Relaxed structures: Pb6CdTe7

One point defect at a time was put into Pb6CdTe7: Te vacancy (site 2 of 4); Cd-on-Pb antisite (site 1 of 3); Pb vacancy (site 3 of 3). The perfect cell has 28 atoms. Its lattice was held, and the atoms relaxed.

Pb6CdTe7 (I4/mmm), relaxed in PBEsol:
{"group": "I4/mmm", "cell": {"a": 4.529, "c": 44.472}, "sites": [["Cd", "2b", 0, 0, 0.5], ["Pb", "4e", 0, 0, 0.069], ["Pb", "4e", 0, 0, 0.2136], ["Pb", "4e", 0, 0, 0.3586], ["Te", "2a", 0, 0, 0], ["Te", "4e", 0, 0, 0.1416], ["Te", "4e", 0, 0, 0.2864], ["Te", "4e", 0, 0, 0.433]]}

A neutral Te vacancy (site 2 of 4) in Pb6CdTe7 (I4/mmm), 28-atom cell, relaxed in PBEsol:
27
Lattice="4.529 4.529 0 4.529 -4.529 0 -2.2645 -2.2645 -22.2362" pbc="T T T"
Pb 2.265 2.265 -19.536
Te 0 0 -19.301
Te 4.529 0 -19.3
Pb 2.265 -2.265 -19.137
Te 2.265 2.265 -16.183
Pb 0 0 -15.973
Pb 4.529 0 -16.01
Te 2.265 -2.265 -15.877
Te 4.529 0 -12.819
Pb 2.265 2.265 -12.841
Pb 2.265 -2.265 -12.707
Te 0 0 -12.735
Pb 4.529 0 -9.529
Te 2.265 2.265 -9.501
Te 2.265 -2.265 -9.418
Pb 0 0 -9.395
Te 4.529 0 -6.359
Pb 2.265 2.265 -6.263
Pb 2.265 -2.265 -6.226
Te 0 0 -6.053
Pb 4.529 0 -3.1
Te 2.265 -2.265 -2.936
Te 2.265 2.265 -2.935
Pb 0 0 -2.7
Cd 2.265 -2.265 0
Te 4.529 0 0
Cd 2.265 2.265 0

A neutral Cd-on-Pb antisite (site 1 of 3) in Pb6CdTe7 (I4/mmm), 28-atom cell, relaxed in PBEsol:
28
Lattice="4.529 4.529 0 4.529 -4.529 0 -2.2645 -2.2645 -22.2362" pbc="T T T"
Te 2.265 2.265 -22.23
Pb 2.265 -2.265 -19.277
Te 0 0 -19.285
Te 4.529 0 -19.286
Pb 2.265 2.265 -19.173
Te 2.265 -2.265 -16.004
Pb 0 0 -15.965
Pb 4.529 0 -15.958
Te 2.265 2.265 -15.92
Pb 2.265 -2.265 -12.737
Te 0 0 -12.739
Te 4.529 0 -12.712
Pb 2.265 2.265 -12.709
Te 2.265 -2.265 -9.466
Pb 0 0 -9.482
Pb 4.529 0 -9.453
Te 2.265 2.265 -9.445
Te 0 0 -6.3
Pb 2.265 -2.265 -6.211
Pb 2.265 2.265 -6.205
Te 4.529 0 -6.101
Pb 0 0 -3.061
Cd 4.529 0 -3.118
Te 2.265 -2.265 -2.988
Te 2.265 2.265 -2.984
Te 4.529 0 -0.193
Cd 2.265 -2.265 -0.034
Cd 2.265 2.265 -0.035

A neutral Pb vacancy (site 3 of 3) in Pb6CdTe7 (I4/mmm), 28-atom cell, spin-polarized, relaxed in PBEsol:
27
Lattice="4.529 4.529 0 4.529 -4.529 0 -2.2645 -2.2645 -22.2362" pbc="T T T"
Te 2.265 2.265 -22.23
Te 0 0 -19.271
Te 4.529 0 -19.271
Pb 2.265 -2.265 -19.194
Pb 2.265 2.265 -19.133
Te 2.265 -2.265 -15.938
Pb 0 0 -15.928
Te 2.265 2.265 -15.91
Pb 4.529 0 -15.768
Te 0 0 -12.761
Te 4.529 0 -12.684
Pb 2.265 -2.265 -12.611
Pb 2.265 2.265 -12.602
Te 2.265 -2.265 -9.47
Pb 0 0 -9.485
Te 2.265 2.265 -9.469
Pb 2.265 -2.265 -6.389
Te 4.529 0 -6.402
Pb 2.265 2.265 -6.395
Te 0 0 -6.274
Pb 4.529 0 -3.253
Pb 0 0 -3.073
Te 2.265 -2.265 -2.974
Te 2.265 2.265 -2.984
Te 4.529 0 -0.061
Cd 2.265 -2.265 0.001
Cd 2.265 2.265 -0.028
